Relaxed structures: MgScZn3

Films of MgScZn3 with (001) faces were cut to different thicknesses. Each has the bulk's composition, and bare surfaces. Indices refer to the conventional cell of the ordered crystal (Cmcm). The in-plane lattice was held at the bulk's, and all atoms relaxed.

MgScZn3 (Cmcm), relaxed in PBEsol:
{"group": "Cmcm", "cell": {"a": 3.131, "b": 25.129, "c": 4.327}, "sites": [["Mg", "4c", 0, 0.215, 0.25], ["Sc", "4c", 0, 0.0737, 0.75], ["Zn", "4c", 0, 0.3279, 0.25], ["Zn", "4c", 0, 0.3783, 0.75], ["Zn", "4c", 0, 0.476, 0.75]]}

MgScZn3 (Cmcm), relaxed in r2SCAN+rVV10:
{"group": "Cmcm", "cell": {"a": 3.155, "b": 25.132, "c": 4.327}, "sites": [["Mg", "4c", 0, 0.2149, 0.25], ["Sc", "4c", 0, 0.0738, 0.75], ["Zn", "4c", 0, 0.3276, 0.25], ["Zn", "4c", 0, 0.378, 0.75], ["Zn", "4c", 0, 0.476, 0.75]]}

The (001) surface of MgScZn3 (Cmcm), 4.3 Å film, relaxed in r2SCAN:
10
Lattice="12.7017 -0.0227 0 -0.3905 3.1481 0 0 0 15.1645" pbc="T T F"
Zn 0.332 1.639 6.023
Zn 2.915 1.96 6.167
Mg 5.482 0.68 6.495
Zn 8.393 1.041 6.63
Sc 10.655 2.92 7.184
Sc 1.656 0.205 7.98
Zn 3.919 2.084 8.535
Mg 6.829 2.445 8.67
Zn 9.396 1.166 8.998
Zn 11.979 1.486 9.141

The (001) surface of MgScZn3 (Cmcm), 4.3 Å film, relaxed in PBEsol:
10
Lattice="12.6614 -0.0068 0 -0.3854 3.1069 0 0 0 15.1645" pbc="T T F"
Zn 0.326 1.618 6.053
Zn 2.91 1.938 6.172
Mg 5.48 0.68 6.453
Zn 8.362 1.037 6.613
Sc 10.613 2.894 7.173
Sc 1.663 0.206 7.992
Zn 3.914 2.063 8.552
Mg 6.796 2.42 8.712
Zn 9.366 1.162 8.993
Zn 11.95 1.482 9.112

The (001) surface of MgScZn3 (Cmcm), 4.3 Å film, relaxed in r2SCAN+rVV10:
10
Lattice="12.6633 -0.0185 0 -0.3883 3.1305 0 0 0 15.1645" pbc="T T F"
Zn 0.336 1.631 6.024
Zn 2.911 1.95 6.165
Mg 5.473 0.679 6.478
Zn 8.369 1.038 6.631
Sc 10.622 2.907 7.178
Sc 1.653 0.205 7.986
Zn 3.906 2.074 8.534
Mg 6.802 2.433 8.686
Zn 9.364 1.162 8.999
Zn 11.939 1.481 9.141

The (001) surface of MgScZn3 (Cmcm), 6.5 Å film, relaxed in r2SCAN:
15
Lattice="12.7017 -0.0227 0 -0.3905 3.1481 0 0 0 17.329" pbc="T T F"
Zn 8.24 1.022 6.417
Zn 0.357 1.642 6.442
Mg 5.394 0.669 6.529
Zn 2.816 1.948 6.519
Sc 10.463 2.896 6.515
Sc 1.83 0.227 8.664
Zn 9.465 1.174 8.664
Zn 11.888 1.475 8.664
Zn 4.16 2.114 8.664
Mg 6.975 2.463 8.664
Mg 5.394 0.669 10.8
Zn 2.816 1.948 10.81
Sc 10.463 2.896 10.814
Zn 8.24 1.022 10.912
Zn 0.357 1.642 10.887

The (001) surface of MgScZn3 (Cmcm), 6.5 Å film, relaxed in PBEsol:
15
Lattice="12.6614 -0.0068 0 -0.3854 3.1069 0 0 0 17.329" pbc="T T F"
Zn 8.216 1.019 6.413
Mg 5.383 0.668 6.491
Zn 0.359 1.622 6.457
Zn 2.81 1.926 6.524
Sc 10.437 2.872 6.535
Sc 1.819 0.226 8.664
Zn 9.431 1.17 8.664
Zn 11.848 1.47 8.664
Zn 4.152 2.092 8.664
Mg 6.946 2.439 8.664
Mg 5.383 0.668 10.838
Zn 2.81 1.926 10.805
Sc 10.437 2.872 10.794
Zn 8.216 1.019 10.916
Zn 0.359 1.622 10.872

The (001) surface of MgScZn3 (Cmcm), 6.5 Å film, relaxed in r2SCAN+rVV10:
15
Lattice="12.6633 -0.0185 0 -0.3883 3.1305 0 0 0 17.329" pbc="T T F"
Zn 8.213 1.019 6.424
Zn 0.359 1.634 6.45
Mg 5.38 0.667 6.517
Zn 2.81 1.938 6.522
Sc 10.432 2.883 6.516
Sc 1.824 0.226 8.664
Zn 9.435 1.17 8.664
Zn 11.851 1.47 8.664
Zn 4.149 2.104 8.664
Mg 6.95 2.451 8.664
Mg 5.38 0.667 10.812
Zn 2.81 1.938 10.807
Sc 10.432 2.883 10.813
Zn 8.213 1.019 10.905
Zn 0.359 1.634 10.879

The (001) surface of MgScZn3 (Cmcm), 8.7 Å film, relaxed in r2SCAN:
20
Lattice="12.7017 -0.0227 0 -0.3905 3.1481 0 0 0 19.4934" pbc="T T F"
Zn 0.323 1.638 6.412
Mg 5.378 0.667 6.494
Zn 8.202 1.017 6.461
Zn 2.814 1.947 6.466
Sc 10.417 2.89 6.569
Sc 1.818 0.225 8.559
Zn 4.146 2.113 8.647
Zn 9.456 1.173 8.724
Zn 11.882 1.474 8.692
Mg 6.944 2.46 8.655
Mg 5.368 0.666 10.838
Zn 8.165 1.013 10.846
Zn 0.429 1.651 10.801
Zn 2.855 1.952 10.77
Sc 10.493 2.9 10.934
Sc 1.894 0.235 12.924
Zn 9.497 1.178 13.027
Zn 4.109 2.108 13.032
Mg 6.933 2.458 12.999
Zn 11.988 1.487 13.082

The (001) surface of MgScZn3 (Cmcm), 8.7 Å film, relaxed in PBEsol:
20
Lattice="12.6614 -0.0068 0 -0.3854 3.1069 0 0 0 19.4934" pbc="T T F"
Zn 8.181 1.015 6.449
Zn 0.329 1.618 6.43
Mg 5.361 0.665 6.455
Zn 2.805 1.925 6.472
Sc 10.385 2.866 6.608
Sc 1.803 0.224 8.568
Zn 4.134 2.09 8.638
Zn 9.418 1.168 8.731
Zn 11.84 1.469 8.698
Mg 6.917 2.435 8.651
Mg 5.359 0.665 10.842
Zn 0.436 1.631 10.795
Zn 2.858 1.932 10.763
Zn 8.142 1.01 10.856
Sc 10.473 2.876 10.925
Sc 1.891 0.235 12.886
Zn 9.471 1.175 13.021
Zn 4.095 2.085 13.045
Mg 6.915 2.435 13.039
Zn 11.947 1.482 13.063

The (001) surface of MgScZn3 (Cmcm), 8.7 Å film, relaxed in r2SCAN+rVV10:
20
Lattice="12.6633 -0.0185 0 -0.3883 3.1305 0 0 0 19.4934" pbc="T T F"
Zn 0.33 1.63 6.424
Mg 5.363 0.665 6.482
Zn 8.182 1.015 6.464
Zn 2.811 1.938 6.47
Sc 10.389 2.878 6.572
Sc 1.815 0.225 8.569
Zn 4.135 2.102 8.648
Zn 9.426 1.169 8.725
Zn 11.846 1.469 8.694
Mg 6.921 2.448 8.656
Mg 5.354 0.664 10.838
Zn 8.14 1.01 10.846
Zn 0.429 1.642 10.8
Zn 2.849 1.943 10.768
Sc 10.46 2.887 10.925
Sc 1.886 0.234 12.921
Zn 9.464 1.174 13.023
Zn 4.093 2.097 13.03
Mg 6.911 2.447 13.012
Zn 11.945 1.482 13.07
